Monoclinic AuAlSnSe4 from first principles

This crystal was derived from CuAlSnSe4 (I-4) by replacing Cu by Au, then rearranging the Al and Au atoms into a pattern of space group C2.

We optimised the atoms and lattice with plane-wave PBEsol in VASP, keeping the symmetry. We then ran the hybrid HSE06 (VASP) on the result. For comparison we relaxed it with the machine-learned potential SevenNet-0.

Computing times, on virtual CPUs of a shared Intel Xeon server
Method | k-points | One run
PBEsol (VASP) | 3×3×3 | 4.4 min on 2 CPUs
r2SCAN (VASP) | 3×3×3 | 7.7 min on 2 CPUs
B1WC (VASP) | 2×2×2 | 5.2 min on 16 CPUs
HSE06 (VASP) | 2×2×2 | 6.9 min on 16 CPUs
SevenNet-0 | n/a | under 1 s on 1 CPU
One run is the wall time to compute the 21-atom cell from scratch, at fixed geometry with those k-points, plus any analysis of its bands, orbitals and charges, which differs between methods.

Optical values are for the mean permittivity over polarisations, from direct transitions, broadened by 0.1 eV or more, and lack excitons, local fields and phonons. They have a k-mesh of their own, which can leave them a few per cent off. For HSE06 they come from the transitions of PBEsol, all moved by the difference between the direct gaps, which can jump by a few tenths of an eV where that gap changes its k-point or its bands. The onset of absorption is not the band gap. In tests on known crystals, it was typically 23% too low in PBEsol and 8% too low in r2SCAN, but 9% too high with the hybrid HSE06.

data_AuAlSnSe4
_symmetry_space_group_name_H-M 'C2'
_symmetry_Int_Tables_number 5
_cell_length_a 8.009
_cell_length_b 11.223
_cell_length_c 12.758
_cell_angle_alpha 90
_cell_angle_beta 108.28
_cell_angle_gamma 90
loop_
_atom_site_label
_atom_site_fract_x
_atom_site_fract_y
_atom_site_fract_z
Al1 0.1535 0.6566 0.3241
Au1 0 0.1916 0
Au2 0.1164 0.1868 0.3562
Al2 0 0.6528 0
Se1 0.2347 0.3012 0.5317
Se2 0.0734 0.7882 0.1592
Se3 0.1316 0.2922 0.182
Se4 0.4087 0.0456 0.3376
Se5 0.1122 0.0263 0.6867
Se6 0.2559 0.5356 0.0155
Sn1 0 0.9128 0.5
Sn2 0.1377 0.4138 0.8351

Property | PBEsol | HSE06 | SevenNet-0
Band gap (eV) | 0.19 | 0.90 | n/a
Formation energy (eV/atom) | −0.373 | n/a | −0.463
Volume per atom (Å³) | 25.93 | n/a | 27.07
Onset of strong absorption (10 per μm), in eV | n/a | 1.38 | n/a

The PBEsol gap is so narrow that the bands may be crossed or inverted.

At 0 K, SevenNet-0 finds a vibration that is very soft or unstable. In PBEsol another ordering, of space group C2, lies 25 meV/atom lower.